Relaxed structures: FeP4

In FeP4, every Fe atom was replaced by Ru or Os. Each began in the structure of FeP4, and the atoms and the lattice relaxed within its symmetry.

FeP4 (C2221), relaxed in HSE06 (our DFT code):
{"group": "C222_1", "cell": {"a": 4.973, "b": 10.166, "c": 5.51}, "sites": [["Fe", "4b", 0, 0.1732, 0.75], ["P", "8c", 0.1805, 0.1813, 0.1355], ["P", "8c", 0.2116, 0.4821, 0.198]]}

FeP4 (C2221), relaxed in PBEsol (our DFT code):
{"group": "C222_1", "cell": {"a": 4.966, "b": 10.111, "c": 5.47}, "sites": [["Fe", "4b", 0, 0.175, 0.75], ["P", "8c", 0.1805, 0.1839, 0.1302], ["P", "8c", 0.2131, 0.4809, 0.1993]]}

FeP4 (C2221), relaxed in r2SCAN+rVV10 (our DFT code):
{"group": "C222_1", "cell": {"a": 4.981, "b": 10.178, "c": 5.515}, "sites": [["Fe", "4b", 0, 0.1738, 0.75], ["P", "8c", 0.1803, 0.1824, 0.1334], ["P", "8c", 0.2117, 0.4811, 0.1978]]}

FeP4 (C2221), relaxed in BLYP (SIESTA):
{"group": "C222_1", "cell": {"a": 5.129, "b": 10.536, "c": 5.704}, "sites": [["Fe", "4b", 0, 0.1732, 0.75], ["P", "8c", 0.1793, 0.1832, 0.1348], ["P", "8c", 0.2117, 0.4816, 0.1969]]}

RuP4 (C2221), relaxed in PBEsol (our DFT code):
{"group": "C222_1", "cell": {"a": 5.116, "b": 10.542, "c": 5.652}, "sites": [["P", "8c", 0.1778, 0.1807, 0.1399], ["P", "8c", 0.2049, 0.4884, 0.1959], ["Ru", "4b", 0, 0.1703, 0.75]]}

RuP4 (C2221), relaxed in r2SCAN (our DFT code):
{"group": "C222_1", "cell": {"a": 5.135, "b": 10.617, "c": 5.697}, "sites": [["P", "8c", 0.1773, 0.1796, 0.1422], ["P", "8c", 0.2038, 0.4881, 0.1947], ["Ru", "4b", 0, 0.1695, 0.75]]}

RuP4 (C2221), relaxed in r2SCAN+rVV10 (our DFT code):
{"group": "C222_1", "cell": {"a": 5.129, "b": 10.589, "c": 5.683}, "sites": [["P", "8c", 0.1774, 0.1797, 0.1419], ["P", "8c", 0.2038, 0.4881, 0.1948], ["Ru", "4b", 0, 0.1697, 0.75]]}

RuP4 (C2221), relaxed in BLYP (SIESTA):
{"group": "C222_1", "cell": {"a": 5.277, "b": 10.949, "c": 5.868}, "sites": [["P", "8c", 0.1765, 0.1803, 0.1429], ["P", "8c", 0.2042, 0.488, 0.1944], ["Ru", "4b", 0, 0.1695, 0.75]]}

OsP4 (C2221), relaxed in PBEsol (our DFT code):
{"group": "C222_1", "cell": {"a": 5.114, "b": 10.602, "c": 5.684}, "sites": [["Os", "4b", 0, 0.1702, 0.75], ["P", "8c", 0.1767, 0.1815, 0.1391], ["P", "8c", 0.2041, 0.4891, 0.1942]]}

OsP4 (C2221), relaxed in r2SCAN+rVV10 (our DFT code):
{"group": "C222_1", "cell": {"a": 5.122, "b": 10.637, "c": 5.705}, "sites": [["Os", "4b", 0, 0.1698, 0.75], ["P", "8c", 0.1765, 0.1807, 0.1406], ["P", "8c", 0.2031, 0.4885, 0.1933]]}

OsP4 (C2221), relaxed in BLYP (SIESTA):
{"group": "C222_1", "cell": {"a": 5.262, "b": 10.981, "c": 5.878}, "sites": [["Os", "4b", 0, 0.1699, 0.75], ["P", "8c", 0.1754, 0.1816, 0.1406], ["P", "8c", 0.204, 0.4878, 0.1929]]}

RuP4 (C2221), held on the lattice of FeP4, relaxed in HSE06 (our DFT code):
{"group": "C222_1", "cell": {"a": 4.973, "b": 10.167, "c": 5.51}, "sites": [["P", "8c", 0.1779, 0.1798, 0.1399], ["P", "8c", 0.2035, 0.4892, 0.1954], ["Ru", "4b", 0, 0.1704, 0.75]]}

RuP4 (C2221), held on the lattice of FeP4, relaxed in PBEsol (our DFT code):
{"group": "C222_1", "cell": {"a": 4.965, "b": 10.111, "c": 5.47}, "sites": [["P", "8c", 0.178, 0.1809, 0.1381], ["P", "8c", 0.2037, 0.4895, 0.1965], ["Ru", "4b", 0, 0.171, 0.75]]}

RuP4 (C2221), held on the lattice of FeP4, relaxed in r2SCAN (our DFT code):
{"group": "C222_1", "cell": {"a": 4.989, "b": 10.206, "c": 5.529}, "sites": [["P", "8c", 0.1778, 0.1799, 0.1401], ["P", "8c", 0.2029, 0.4891, 0.1951], ["Ru", "4b", 0, 0.1704, 0.75]]}

RuP4 (C2221), held on the lattice of FeP4, relaxed in r2SCAN+rVV10 (our DFT code):
{"group": "C222_1", "cell": {"a": 4.982, "b": 10.179, "c": 5.515}, "sites": [["P", "8c", 0.1778, 0.1799, 0.1398], ["P", "8c", 0.2028, 0.4891, 0.1952], ["Ru", "4b", 0, 0.1705, 0.75]]}

RuP4 (C2221), held on the lattice of FeP4, relaxed in BLYP (SIESTA):
{"group": "C222_1", "cell": {"a": 5.129, "b": 10.541, "c": 5.703}, "sites": [["P", "8c", 0.1773, 0.1803, 0.1413], ["P", "8c", 0.2032, 0.489, 0.1949], ["Ru", "4b", 0, 0.1702, 0.75]]}
